BaSrSH2 (C2/m)

This crystal was built from Ba2SH2 (P-3m1) by replacing 50% of the Ba by Sr in an ordered pattern.

VASP relaxed the cell in r2SCAN, with PBE PAW potentials (H, S, Sr_sv, Ba_sv_GW), a 520 eV cutoff, Gaussian smearing of 0.02 eV. That geometry also served for the hybrid HSE06 (Quantum ESPRESSO). A copy was also relaxed with PBEsol (GPAW).

Computing times, on virtual CPUs of a shared Intel Xeon server
Method | k-points | One run
r2SCAN (VASP) | 5×5×5 | not given
r2SCAN (GPAW) | 5×5×5 | 7.4 min on 4 CPUs
PBEsol (GPAW) | 5×5×5 | 4.4 min on 2 CPUs
TPSS (Quantum ESPRESSO) | 5×5×5 | not given
r2SCAN-L (VASP) | 5×5×5 | not given
SOGGA11-X (VASP) | 3×3×3 | not given
HSE06 (Quantum ESPRESSO) | 3×3×3 | not given
One run is the wall time to compute the 10-atom cell from scratch, at fixed geometry with those k-points, plus any analysis of its bands, orbitals and charges, which differs between methods.

The HSE06 k-mesh misses a band edge, which was reached by a step of 0.43 eV along the r2SCAN bands. The formation energy's elemental references include the S8 molecule.

The crystal is monoclinic (C2/m). Its primitive cell in extended XYZ format, in Å:
10
Lattice="-4.3552 0 0 0 7.5719 -0.0305 2.1776 -3.7572 -7.1061" pbc="T T T"
H -2.178 -1.174 -2.753
H 0 2.439 -2.655
H 0 5.161 -4.496
H -2.178 1.203 -4.368
S 0 0.075 -0.019
S 0 -0.046 -7.102
Sr -2.178 -1.218 -5.339
Sr -2.178 1.247 -1.782
Ba 0 2.537 -5.314
Ba 0 5.064 -1.838

Property | Method and value
Band gap (eV) | r2SCAN gives 2.27, HSE06 gives 2.86, PBEsol gives 1.69
Formation energy (eV/atom) | r2SCAN gives −1.336, PBEsol gives −1.169
Volume per atom (Å³) | r2SCAN gives 23.48, PBEsol gives 22.62
Bulk modulus (GPa) | r2SCAN gives 39, PBEsol gives 40

In r2SCAN the gap is indirect; the valence edge is mainly S p and H s; the conduction edge is mainly Ba d and Sr d. SOGGA11-X typically makes a semiconductor's gap 1.6 eV too wide. The hybrid SOGGA11-X in the program VASP disagrees on the band gap, giving 4.56 eV.

At 0 K, PBEsol finds no imaginary vibration at the zone centre. Its r2SCAN energy of mixing from Ba2SH2 and Sr2SH2 in the P-3m1 structure is +12 meV/atom.